Relaxed structures: PbCdI4

Sheets with different numbers of (100) layers were taken from layered PbCdI4, stacked as in the bulk. Indices refer to the conventional cell of the ordered crystal (P2/m). On the hexagonal axes of the simpler crystal in which Cd and Pb aren't told apart, (100) is of the type {0001}. Each sheet stands free in vacuum, and its atoms and in-plane lattice relaxed.

A sheet of PbCdI4 (P2/m), 1 layer, relaxed in PBE+D3(BJ) (GPAW):
6
Lattice="7.7265 0 0 0 4.3624 0 0 0 16.7301" pbc="T T F"
I 6.258 2.181 6.506
I 2.701 0 6.61
Pb 0 0 8.365
Cd 3.863 2.181 8.365
I 5.026 0 10.12
I 1.469 2.181 10.224

A sheet of PbCdI4 (P2/m), 2 layers, relaxed in PBE+D3(BJ) (GPAW):
12
Lattice="7.7276 0 0 0 4.3592 0 0 0 23.6038" pbc="T T F"
I 6.266 2.18 6.492
I 2.697 0 6.592
Cd 3.858 2.18 8.344
Pb 0 0 8.355
I 5.022 0 10.083
I 1.462 2.18 10.218
I 6.34 2.18 13.386
I 2.779 0 13.521
Pb 0.075 0 15.249
Cd 3.943 2.18 15.26
I 5.105 0 17.011
I 1.536 2.18 17.112
